Relaxed structures: CdS

In strained CdS, one Cd atom in 18 was replaced by Al, In or Au. All runs used one cell of 36 atoms, in which the atoms and the lattice normal to the strained plane relaxed.

CdS (P63mc), under -0.8% of biaxial strain in the (0001) plane, relaxed in PBE (VASP):
{"group": "P6_3mc", "cell": {"a": 4.167, "c": 6.883}, "sites": [["Cd", "2b", "1/3", "2/3", 0.5019], ["S", "2b", "1/3", "2/3", 0.8751]]}

Al substituting for Cd in CdS (P63mc), under -0.8% of biaxial strain in the (0001) plane, 1 in 18, relaxed in PBE (VASP):
{"group": "R3m", "cell": {"a": 12.5, "c": 20.628}, "sites": [["Al", "3a", 0, 0, 0.7217], ["Cd", "3a", 0, 0, 0.0567], ["Cd", "3a", 0, 0, 0.3881], ["Cd", "9b", 0.2184, 0.1092, 0.8865], ["Cd", "9b", 0.2217, 0.1108, 0.5568], ["Cd", "9b", 0.2222, 0.1111, 0.2222], ["Cd", "18c", 0.0014, 0.3339, 0.7209], ["S", "3a", 0, 0, 0.2641], ["S", "3a", 0, 0, 0.6095], ["S", "3a", 0, 0, 0.9321], ["S", "9b", 0.2015, 0.1008, 0.7589], ["S", "9b", 0.2217, 0.1109, 0.4318], ["S", "9b", 0.2219, 0.4437, 0.7646], ["S", "18c", 0.0022, 0.3342, 0.5964]]}

In substituting for Cd in CdS (P63mc), under -0.8% of biaxial strain in the (0001) plane, 1 in 18, relaxed in PBE (VASP):
{"group": "R3m", "cell": {"a": 12.5, "c": 20.81}, "sites": [["Cd", "3a", 0, 0, 0.0556], ["Cd", "3a", 0, 0, 0.3872], ["Cd", "9b", 0.2214, 0.4429, 0.2204], ["Cd", "9b", 0.2222, 0.4444, 0.5563], ["Cd", "9b", 0.2222, 0.4444, 0.888], ["Cd", "18c", 0.0007, 0.3351, 0.7209], ["In", "3a", 0, 0, 0.7212], ["S", "3a", 0, 0, 0.2636], ["S", "3a", 0, 0, 0.5969], ["S", "3a", 0, 0, 0.9316], ["S", "9b", 0.2217, 0.1108, 0.4304], ["S", "9b", 0.222, 0.111, 0.7647], ["S", "9b", 0.222, 0.444, 0.7642], ["S", "18c", 0.0001, 0.3338, 0.9308]]}

Au substituting for Cd in CdS (P63mc), under -0.8% of biaxial strain in the (0001) plane, 1 in 18, spin-polarized, relaxed in PBE (VASP) (doubtful):
{"group": "R3m", "cell": {"a": 12.5, "c": 20.609}, "sites": [["Au", "3a", 0, 0, 0.7192], ["Cd", "3a", 0, 0, 0.0556], ["Cd", "3a", 0, 0, 0.3886], ["Cd", "9b", 0.2207, 0.1103, 0.5548], ["Cd", "9b", 0.2216, 0.1108, 0.8878], ["Cd", "9b", 0.222, 0.4441, 0.8888], ["Cd", "18c", 0.0027, 0.3355, 0.3886], ["S", "3a", 0, 0, 0.2639], ["S", "3a", 0, 0, 0.5982], ["S", "3a", 0, 0, 0.9312], ["S", "9b", 0.2156, 0.1078, 0.7634], ["S", "9b", 0.2219, 0.4437, 0.0966], ["S", "9b", 0.222, 0.444, 0.7641], ["S", "18c", 0.0002, 0.3329, 0.5972]]}
